Relaxed structures: V4Mo3Fe

One point defect at a time was put into V4Mo3Fe: V vacancy (8-fold site); Mo vacancy (8-fold site); Fe-on-Mo antisite (8-fold site). The perfect cell has 32 atoms. Its lattice was held, and the atoms relaxed.

V4Mo3Fe (P4/mmm), spin-polarized, relaxed in PBEsol:
{"group": "P4/mmm", "cell": {"a": 3.001, "c": 11.934}, "sites": [["Fe", "1d", 0.5, 0.5, 0.5], ["Mo", "1c", 0.5, 0.5, 0], ["Mo", "2h", 0.5, 0.5, 0.2568], ["V", "2g", 0, 0, 0.1292], ["V", "2g", 0, 0, 0.3831]]}

A neutral V vacancy (8-fold site) in V4Mo3Fe (P4/mmm), 32-atom cell, spin-polarized, relaxed in PBEsol:
{"group": "I4mm", "cell": {"a": 6.002, "c": 23.868}, "sites": [["Fe", "8c", 0.2499, 0.2499, 0.7497], ["Mo", "8c", 0.2461, 0.2461, 0.0012], ["Mo", "8c", 0.2468, 0.2468, 0.1271], ["Mo", "8c", 0.2496, 0.2496, 0.3721], ["V", "2a", 0, 0, 0.1921], ["V", "2a", 0, 0, 0.308], ["V", "2a", 0, 0, 0.4359], ["V", "2a", 0, 0, 0.5645], ["V", "2a", 0, 0, 0.6911], ["V", "2a", 0, 0, 0.8083], ["V", "2a", 0, 0, 0.9345], ["V", "4b", 0, 0.5, 0.0649], ["V", "4b", 0, 0.5, 0.1909], ["V", "4b", 0, 0.5, 0.3085], ["V", "4b", 0, 0.5, 0.4362]]}

A neutral V vacancy (8-fold site) in V4Mo3Fe (P4/mmm), 32-atom cell, spin-polarized, relaxed in r2SCAN (doubtful):
{"group": "I4mm", "cell": {"a": 6.083, "c": 24.117}, "sites": [["Fe", "8c", 0.2499, 0.2499, 0.7498], ["Mo", "8c", 0.2463, 0.2463, 0.0012], ["Mo", "8c", 0.247, 0.247, 0.1258], ["Mo", "8c", 0.2496, 0.2496, 0.3731], ["V", "2a", 0, 0, 0.19], ["V", "2a", 0, 0, 0.3094], ["V", "2a", 0, 0, 0.436], ["V", "2a", 0, 0, 0.5636], ["V", "2a", 0, 0, 0.6899], ["V", "2a", 0, 0, 0.8105], ["V", "2a", 0, 0, 0.9356], ["V", "4b", 0, 0.5, 0.064], ["V", "4b", 0, 0.5, 0.1892], ["V", "4b", 0, 0.5, 0.3102], ["V", "4b", 0, 0.5, 0.437]]}

A neutral Mo vacancy (8-fold site) in V4Mo3Fe (P4/mmm), 32-atom cell, spin-polarized, relaxed in PBEsol:
{"group": "I4/mmm", "cell": {"a": 6.002, "c": 23.868}, "sites": [["Fe", "4d", 0, 0.5, 0.25], ["Fe", "4e", 0, 0, 0.2505], ["Mo", "2a", 0, 0, 0], ["Mo", "4c", 0, 0.5, 0], ["Mo", "4e", 0, 0, 0.1286], ["Mo", "4e", 0, 0, 0.3725], ["Mo", "8g", 0, 0.5, 0.1278], ["V", "16m", 0.2492, 0.2492, 0.3089], ["V", "16m", 0.2497, 0.2497, 0.436]]}

A neutral Mo vacancy (8-fold site) in V4Mo3Fe (P4/mmm), 32-atom cell, spin-polarized, relaxed in r2SCAN (doubtful):
{"group": "I4/mmm", "cell": {"a": 6.083, "c": 24.117}, "sites": [["Fe", "4d", 0, 0.5, 0.25], ["Fe", "4e", 0, 0, 0.2504], ["Mo", "2a", 0, 0, 0], ["Mo", "4c", 0, 0.5, 0], ["Mo", "4e", 0, 0, 0.1278], ["Mo", "4e", 0, 0, 0.3734], ["Mo", "8g", 0, 0.5, 0.1269], ["V", "16m", 0.2493, 0.2493, 0.4368], ["V", "16m", 0.2498, 0.2498, 0.3105]]}

A neutral Fe-on-Mo antisite (8-fold site) in V4Mo3Fe (P4/mmm), 32-atom cell, spin-polarized, relaxed in PBEsol:
{"group": "I4/mmm", "cell": {"a": 6.002, "c": 23.868}, "sites": [["Fe", "2b", 0, 0, 0.5], ["Fe", "4d", 0, 0.5, 0.25], ["Fe", "4e", 0, 0, 0.2507], ["Mo", "2a", 0, 0, 0], ["Mo", "4c", 0, 0.5, 0], ["Mo", "4e", 0, 0, 0.1285], ["Mo", "4e", 0, 0, 0.3733], ["Mo", "8g", 0, 0.5, 0.1277], ["V", "16m", 0.2481, 0.2481, 0.4366], ["V", "16m", 0.2495, 0.2495, 0.309]]}

A neutral Fe-on-Mo antisite (8-fold site) in V4Mo3Fe (P4/mmm), 32-atom cell, spin-polarized, relaxed in r2SCAN (doubtful):
{"group": "I4/mmm", "cell": {"a": 6.083, "c": 24.117}, "sites": [["Fe", "2b", 0, 0, 0.5], ["Fe", "4d", 0, 0.5, 0.25], ["Fe", "4e", 0, 0, 0.2505], ["Mo", "2a", 0, 0, 0], ["Mo", "4c", 0, 0.5, 0], ["Mo", "4e", 0, 0, 0.1279], ["Mo", "4e", 0, 0, 0.3742], ["Mo", "8g", 0, 0.5, 0.1272], ["V", "16m", 0.2495, 0.2495, 0.4368], ["V", "16m", 0.2495, 0.2495, 0.3106]]}
